Relaxed structures: ScCuSi

In ScCuSi, every Sc atom was replaced by Li, Ca or Zn. Each began in the structure of ScCuSi, and the atoms and the lattice relaxed within its symmetry.

ZnCuSi (P-62m), held on the lattice of ScCuSi, relaxed in PBE (VASP):
{"group": "P-62m", "cell": {"a": 6.425, "c": 3.951}, "sites": [["Cu", "3f", 0, 0.2478, 0], ["Si", "1b", 0, 0, 0.5], ["Si", "2c", "1/3", "2/3", 0], ["Zn", "3g", 0, 0.5934, 0.5]]}
